Relaxed structures: InGaAl6N8

The amount of Si in InGaAl6N8 was varied, by putting it in place of one Al atom (site 5 of 6) in cells of 64 and 16 atoms. In each cell the atoms and the lattice relaxed.

Si substituting for Al (site 5 of 6) in InGaAl6N8 (P3m1), 4.17% Si, relaxed in r2SCAN (VASP):
{"group": "P3m1", "cell": {"a": 6.321, "c": 20.587}, "sites": [["Al", "1a", 0, 0, 0.1169], ["Al", "1a", 0, 0, 0.6348], ["Al", "1b", "1/3", "2/3", 0.2373], ["Al", "1b", "1/3", "2/3", 0.7547], ["Al", "1b", "1/3", "2/3", 0.996], ["Al", "3d", 0.0004, 0.5002, 0.1164], ["Al", "3d", 0.0042, 0.5021, 0.8752], ["Al", "3d", 0.3304, 0.1652, 0.7538], ["Al", "3d", 0.3335, 0.1668, 0.2376], ["Al", "3d", 0.3366, 0.1683, 0.9952], ["Al", "3d", 0.5002, 0.0004, 0.636], ["Ga", "1b", "1/3", "2/3", 0.513], ["Ga", "3d", 0.3337, 0.1669, 0.5128], ["In", "1a", 0, 0, 0.3751], ["In", "3d", 0.0002, 0.5001, 0.375], ["N", "1a", 0, 0, 0.2073], ["N", "1a", 0, 0, 0.4834], ["N", "1a", 0, 0, 0.7279], ["N", "1a", 0, 0, 0.9615], ["N", "1b", "1/3", "2/3", 0.0864], ["N", "1b", "1/3", "2/3", 0.327], ["N", "1b", "1/3", "2/3", 0.6117], ["N", "1b", "1/3", "2/3", 0.8473], ["N", "3d", 0, 0.5, 0.9661], ["N", "3d", 0.0003, 0.5001, 0.4832], ["N", "3d", 0.3148, 0.1574, 0.8486], ["N", "3d", 0.3318, 0.1659, 0.0857], ["N", "3d", 0.3333, 0.1667, 0.3273], ["N", "3d", 0.334, 0.167, 0.6111], ["N", "3d", 0.5002, 0.0004, 0.207], ["N", "3d", 0.5006, 0.0011, 0.7303], ["Si", "1a", 0, 0, 0.8756]]}

Si substituting for Al (site 5 of 6) in InGaAl6N8 (P3m1), 4.17% Si, relaxed in PBEsol (VASP):
{"group": "P3m1", "cell": {"a": 6.332, "c": 20.575}, "sites": [["Al", "1a", 0, 0, 0.1173], ["Al", "1a", 0, 0, 0.6342], ["Al", "1b", "1/3", "2/3", 0.2378], ["Al", "1b", "1/3", "2/3", 0.7542], ["Al", "1b", "1/3", "2/3", 0.9959], ["Al", "3d", 0.0003, 0.5002, 0.1167], ["Al", "3d", 0.0039, 0.5019, 0.8749], ["Al", "3d", 0.3304, 0.1652, 0.7534], ["Al", "3d", 0.3336, 0.1668, 0.2381], ["Al", "3d", 0.3365, 0.1682, 0.9952], ["Al", "3d", 0.5002, 0.0004, 0.6353], ["Ga", "1b", "1/3", "2/3", 0.5126], ["Ga", "3d", 0.3337, 0.1669, 0.5124], ["In", "1a", 0, 0, 0.3756], ["In", "3d", 0.0003, 0.5001, 0.3755], ["N", "1a", 0, 0, 0.208], ["N", "1a", 0, 0, 0.4834], ["N", "1a", 0, 0, 0.7275], ["N", "1a", 0, 0, 0.9616], ["N", "1b", "1/3", "2/3", 0.0868], ["N", "1b", "1/3", "2/3", 0.3279], ["N", "1b", "1/3", "2/3", 0.611], ["N", "1b", "1/3", "2/3", 0.8471], ["N", "3d", 0, 0.5, 0.9661], ["N", "3d", 0.0003, 0.5001, 0.4832], ["N", "3d", 0.3147, 0.1573, 0.8484], ["N", "3d", 0.3317, 0.1659, 0.0861], ["N", "3d", 0.3334, 0.1667, 0.3282], ["N", "3d", 0.334, 0.167, 0.6103], ["N", "3d", 0.5002, 0.0004, 0.2076], ["N", "3d", 0.5006, 0.0012, 0.7299], ["Si", "1a", 0, 0, 0.8754]]}

Si substituting for Al (site 5 of 6) in InGaAl6N8 (P3m1), 16.7% Si, spin-polarized, relaxed in r2SCAN (VASP):
16
Lattice="3.1716 0 0 -1.5858 2.7467 0 0 0 20.4997" pbc="T T T"
N 1.586 0.916 1.729
Al 0 0 2.37
N 0 0 4.227
Al 1.586 0.916 4.859
N 1.586 0.916 6.699
In 0 0 7.683
N 0 0 9.901
Ga 1.586 0.916 10.514
N 1.586 0.916 12.529
Al 0 0 13.041
N 0 0 14.973
Al 1.586 0.916 15.5
N 1.586 0.916 17.485
Si 0 0 17.956
N 0 0 19.742
Al 1.586 0.916 20.371

Si substituting for Al (site 5 of 6) in InGaAl6N8 (P3m1), 16.7% Si, spin-polarized, relaxed in PBEsol (VASP):
16
Lattice="3.1737 0 0 -1.5868 2.7485 0 0 0 20.4833" pbc="T T T"
N 1.587 0.916 1.731
Al 0 0 2.369
N 0 0 4.234
Al 1.587 0.916 4.864
N 1.587 0.916 6.714
In 0 0 7.689
N 0 0 9.896
Ga 1.587 0.916 10.501
N 1.587 0.916 12.509
Al 0 0 13.022
N 0 0 14.958
Al 1.587 0.916 15.481
N 1.587 0.916 17.463
Si 0 0 17.932
N 0 0 19.721
Al 1.587 0.916 20.348
